Computed properties of SrCa2Ag2Zn (C2/m)

SrCa2Ag2Zn was derived from Ca3Ag2Zn (Cmmm) by replacing 33.3% of the Ca by Sr in an ordered pattern.

How was it computed?
r2SCAN: meta-GGA DFT, gave the structure
HSE12: hybrid DFT, relaxed for itself
PBEsol: plane-wave DFT, relaxed for itself

Computing times, on virtual CPUs of a shared AMD EPYC server
Method | k-points | One run
r2SCAN | 5×5×4 | 2.1 min on 1 CPU
PBEsol | 5×5×4 | 94 s on 1 CPU
r2SCAN+D3(BJ) | 5×5×4 | 69 s on 1 CPU
HSE12 | 5×5×4 | 99 s on 8 CPUs
One run is the wall time to compute the 12-atom cell from scratch, at fixed geometry with those k-points, plus any analysis of its bands, orbitals and charges, which differs between methods.

HSE12 tends to make a metal's bands too wide and its moments too large, so a GGA is often nearer to measurement. HSE12 is a refit of the screened hybrid HSE06, with more exact exchange. The density of states is a broadened average over interpolated bands, and can be 20% or more from the value at the Fermi level itself.

Where are the atoms?
The crystal is monoclinic (C2/m). Its primitive cell in fractional coordinates:
a, b, c = 6.478, 6.478, 8.454 Å; α, β, γ = 104.99°, 75.01°, 109.7°
Ca 0 0 0
Ca 0.5 0.5 0
Ca 0.1676 0.8324 0.3293
Ca 0.8324 0.1676 0.6707
Sr 0.6657 0.3343 0.3345
Sr 0.3343 0.6657 0.6655
Zn 0.5 0 0
Zn 0 0.5 0
Ag 0.3219 0.1611 0.6772
Ag 0.8389 0.6781 0.6772
Ag 0.6781 0.8389 0.3228
Ag 0.1611 0.3219 0.3228

What does the calculation predict?
Property | r2SCAN | HSE12 | PBEsol
Formation energy (eV/atom) | −0.221 | n/a | −0.218
Volume per atom (Å³) | 26.40 | 27.82 | 25.40
Bulk modulus (GPa) | n/a | n/a | 37
Density of states within 0.4 eV of E_F (states/eV per atom) | 0.70 | 0.62 | 0.72
Shear modulus (GPa) | n/a | n/a | 16
Debye temperature from elasticity (K) | n/a | n/a | 205

It has no band gap in r2SCAN. It has none in HSE12 either.

What is known of its stability?
At 0 K, r2SCAN finds no imaginary vibration at the zone centre. Its r2SCAN energy of mixing from Ca3Ag2Zn and Sr3Ag2Zn in the Cmmm structure is +15 meV/atom.